Crystal record: CuNiMnO4 (Cmcm)

The starting structure is that of LiNiVO4 (Cmcm), with V replaced by Mn, and Li replaced by Cu.

VASP relaxed the atoms and the lattice in PBE+U, with PBE PAW potentials (O, Mn_pv, Ni_pv, Cu), a 520 eV cutoff, Gaussian smearing of 0.05 eV, U = 3.9 eV on Mn d, U = 6.2 eV on Ni d and 5×5×4 k-points along the computed cell's own vectors. r2SCAN was run once at that geometry, with no U, from the same starting spins. The spins are collinear and spin–orbit coupling is left out, so no moment has an orbital part. An atom's moment is the part within a sphere round it, so the atoms' moments needn't add up to the cell's. In a test, such moments on V to Ni lay typically 0.2 to 0.4 μB from measured ordered moments. In a test, a search of spin orders like the one below ended with antiparallel spins for three in four known antiferromagnets, and with parallel ones for seven in eight ferromagnets.

Computing times, on virtual CPUs of a shared server
Method | k-points | Work | Runs | Total CPU time
PBE+U (VASP) | 5×5×4 | 1 cell of 14 atoms, relaxed | 24 | 8.5 h
r2SCAN (VASP) | 5×5×4 | 1 cell of 14 atoms, fixed geometry | 1 | 67 min
A total includes any relaxation, mostly from another method's geometry, and further runs for band edges, spin states, other properties or references, whose cells and meshes can differ.

A machine-learned potential finds that the relaxed structure, once disturbed, distorts and gains about 150 meV per atom or more. In a metal, r2SCAN tends to overstate moments. The PBE+U formation energy is against the pure elements, each relaxed by the same method but with no U on Mn or Ni. It includes the fitted corrections of Wang et al. (2021) that the Materials Project uses: −0.687 eV for each O, −1.668 eV for each Mn and −2.541 eV for each Ni. In a test on known compounds, such values lay typically 0.05 eV per atom from measured enthalpies, and over 0.18 in one case of ten. It doesn't show whether the crystal is stable against other compounds.

The crystal is orthorhombic (Cmcm). Its 14-atom cell in extended XYZ format, in Å:
14
Lattice="2.8176 -4.4249 0 2.8176 4.4249 0 0 0 6.1762" pbc="T T T"
O 2.818 -2.376 0.167
O 2.818 -2.376 2.922
O 2.818 2.376 6.01
O 2.818 2.376 3.255
O 1.434 -0.03 1.544
O 1.434 0.03 4.632
O 4.202 -0.03 1.544
O 4.202 0.03 4.632
Mn 2.818 -1.237 1.544
Mn 2.818 1.237 4.632
Ni 0 0 3.088
Ni 0 0 0
Cu 2.818 -1.637 4.632
Cu 2.818 1.637 1.544

Spin moments in μB, in the same order of atoms:
PBE+U: −0.15 −0.15 −0.15 −0.15 −0.09 −0.09 −0.09 −0.09 3.15 3.15 1.75 1.75 −0.49 −0.49
r2SCAN: −0.03 −0.03 −0.03 −0.03 0.01 0.01 0.01 0.01 2.73 2.73 1.57 1.57 −0.41 −0.41

Net spin moment of the 14-atom cell: PBE+U gives 8.00 μB, r2SCAN gives 7.98 μB
Formation energy: PBE+U gives −1.176 eV/atom
Volume: PBE+U gives 11.00 Å³ per atom

In PBE+U the state given has antiparallel spins that don't cancel, and no gap or one of under 0.1 eV. Its spins started with sizes of 5 μB on Mn, 3 μB on Ni and 1 μB on Cu. The crystal was first relaxed from a start with parallel spins, and two other patterns of signs were then tried at that geometry. The first state is the one given. The nearest other had antiparallel spins that don't cancel, with a net moment of 4.00 μB for this cell, and lay 12 meV per atom of Cu, Mn or Ni above it. An order that wasn't tried may lie lower. The relaxation kept the symmetry of the atoms and their starting spins. Any distortions of under 0.02 Å were then averaged out.